Relaxed structures: Pt2Cu3Zn3

One point defect at a time was put into Pt2Cu3Zn3: Cu vacancy (next to 2 Cu, 4 Pt and 6 Zn); Zn vacancy (site 1 of 3). The perfect cell has 32 atoms. Its lattice was held, and the atoms relaxed.

Pt2Cu3Zn3 (Pmmm), relaxed in r2SCAN:
{"group": "Pmmm", "cell": {"a": 3.761, "b": 3.799, "c": 7.354}, "sites": [["Cu", "1e", 0, 0.5, 0], ["Cu", "2t", 0.5, 0.5, 0.246], ["Pt", "2q", 0, 0, 0.2506], ["Zn", "1b", 0.5, 0, 0], ["Zn", "1d", 0.5, 0, 0.5], ["Zn", "1g", 0, 0.5, 0.5]]}

Pt2Cu3Zn3 (Pmmm), relaxed in PBEsol:
{"group": "Pmmm", "cell": {"a": 3.743, "b": 3.769, "c": 7.346}, "sites": [["Cu", "1e", 0, 0.5, 0], ["Cu", "2t", 0.5, 0.5, 0.246], ["Pt", "2q", 0, 0, 0.2504], ["Zn", "1b", 0.5, 0, 0], ["Zn", "1d", 0.5, 0, 0.5], ["Zn", "1g", 0, 0.5, 0.5]]}

A neutral Cu vacancy (next to 2 Cu, 4 Pt and 6 Zn) in Pt2Cu3Zn3 (Pmmm), 32-atom cell, relaxed in r2SCAN:
{"group": "Fmm2", "cell": {"a": 7.598, "b": 15.045, "c": 14.707}, "sites": [["Cu", "4a", 0, 0, 0.0021], ["Cu", "4a", 0, 0, 0.2495], ["Cu", "4a", 0, 0, 0.7469], ["Cu", "8c", 0, 0.1241, 0.1255], ["Cu", "8c", 0, 0.1247, 0.6231], ["Cu", "8c", 0, 0.2483, 0.5019], ["Cu", "8c", 0, 0.2498, 0.2482], ["Pt", "16e", 0.2476, 0.1264, 0.9997], ["Pt", "16e", 0.2499, 0.1234, 0.2501], ["Zn", "8b", 0.25, 0.25, 0.1262], ["Zn", "8b", 0.25, 0.25, 0.3735], ["Zn", "8c", 0, 0.1237, 0.3779], ["Zn", "8c", 0, 0.1246, 0.8744], ["Zn", "8d", 0.2429, 0, 0.6206], ["Zn", "8d", 0.2464, 0, 0.3788]]}

A neutral Cu vacancy (next to 2 Cu, 4 Pt and 6 Zn) in Pt2Cu3Zn3 (Pmmm), 32-atom cell, relaxed in PBEsol:
{"group": "Fmm2", "cell": {"a": 7.537, "b": 14.972, "c": 14.692}, "sites": [["Cu", "4a", 0, 0, 0.251], ["Cu", "4a", 0, 0, 0.4978], ["Cu", "4a", 0, 0, 0.7528], ["Cu", "8c", 0, 0.1241, 0.3746], ["Cu", "8c", 0, 0.1247, 0.8767], ["Cu", "8c", 0, 0.2486, 0.9981], ["Cu", "8c", 0, 0.2498, 0.2518], ["Pt", "16e", 0.2481, 0.1262, 0.5002], ["Pt", "16e", 0.2499, 0.1236, 0.25], ["Zn", "8b", 0.25, 0.25, 0.1263], ["Zn", "8b", 0.25, 0.25, 0.374], ["Zn", "8c", 0, 0.1237, 0.1223], ["Zn", "8c", 0, 0.1245, 0.6255], ["Zn", "8d", 0.2425, 0, 0.8791], ["Zn", "8d", 0.2462, 0, 0.1214]]}

A neutral Zn vacancy (site 1 of 3) in Pt2Cu3Zn3 (Pmmm), 32-atom cell, relaxed in r2SCAN:
{"group": "Fmmm", "cell": {"a": 7.598, "b": 14.707, "c": 15.045}, "sites": [["Cu", "16k", 0.25, 0.1227, 0.25], ["Cu", "16n", 0.2451, 0, 0.1236], ["Cu", "16o", 0.2438, 0.1203, 0], ["Pt", "16m", 0, 0.1244, 0.3756], ["Pt", "16m", 0, 0.1251, 0.1244], ["Zn", "4b", 0, 0, 0.5], ["Zn", "8c", 0, 0.25, 0.25], ["Zn", "8h", 0, 0.2496, 0], ["Zn", "8i", 0, 0, 0.2493], ["Zn", "16j", 0.25, 0.25, 0.1246]]}

A neutral Zn vacancy (site 1 of 3) in Pt2Cu3Zn3 (Pmmm), 32-atom cell, relaxed in PBEsol:
{"group": "Fmmm", "cell": {"a": 7.537, "b": 14.692, "c": 14.972}, "sites": [["Cu", "16k", 0.25, 0.1226, 0.25], ["Cu", "16n", 0.2452, 0, 0.3765], ["Cu", "16o", 0.244, 0.1202, 0.5], ["Pt", "16m", 0, 0.1244, 0.1244], ["Pt", "16m", 0, 0.1248, 0.3757], ["Zn", "4a", 0, 0, 0], ["Zn", "8c", 0, 0.25, 0.25], ["Zn", "8h", 0, 0.2497, 0.5], ["Zn", "8i", 0, 0, 0.2506], ["Zn", "16j", 0.25, 0.25, 0.1246]]}
